Relaxed structures: ZrTiNbN3

In ZrTiNbN3, a fraction x of the Zr atoms was replaced by Hf. Every composition used one cell of 12 atoms with 2 of these sites, and the atoms and the lattice relaxed.

ZrTiNbN3 (C2), relaxed in r2SCAN (VASP):
{"group": "C2", "cell": {"a": 5.405, "b": 9.426, "c": 3.118, "beta": 125.21}, "sites": [["N", "2b", 0, 0.1677, 0.5], ["N", "2b", 0, 0.5077, 0.5], ["N", "2b", 0, 0.8252, 0.5], ["Nb", "2a", 0, 0.0036, 0], ["Ti", "2a", 0, 0.6602, 0], ["Zr", "2a", 0, 0.3357, 0]]}

ZrTiNbN3 (C2), relaxed in PBEsol (VASP):
{"group": "C2", "cell": {"a": 5.37, "b": 9.33, "c": 3.096, "beta": 125.17}, "sites": [["N", "2b", 0, 0.1657, 0.5], ["N", "2b", 0, 0.5088, 0.5], ["N", "2b", 0, 0.8258, 0.5], ["Nb", "2a", 0, 0.0019, 0], ["Ti", "2a", 0, 0.6625, 0], ["Zr", "2a", 0, 0.3353, 0]]}

HfZrTi2Nb2N6 (C2), relaxed in PBEsol (VASP):
{"group": "C2", "cell": {"a": 5.357, "b": 9.325, "c": 5.354, "beta": 109.48}, "sites": [["Hf", "2b", 0, 0.8348, 0.5], ["N", "4c", 0.2461, 0.0059, 0.7462], ["N", "4c", 0.2467, 0.8261, 0.2511], ["N", "4c", 0.2473, 0.6686, 0.7473], ["Nb", "2a", 0, 0.0043, 0], ["Nb", "2b", 0, 0.503, 0.5], ["Ti", "2a", 0, 0.6598, 0], ["Ti", "2b", 0, 0.1615, 0.5], ["Zr", "2a", 0, 0.3354, 0]]}

HfTiNbN3 (C2), relaxed in r2SCAN (VASP):
{"group": "C2", "cell": {"a": 5.364, "b": 9.419, "c": 3.106, "beta": 125.35}, "sites": [["Hf", "2a", 0, 0.3346, 0], ["N", "2b", 0, 0.1737, 0.5], ["N", "2b", 0, 0.5011, 0.5], ["N", "2b", 0, 0.8261, 0.5], ["Nb", "2a", 0, 0.007, 0], ["Ti", "2a", 0, 0.6575, 0]]}
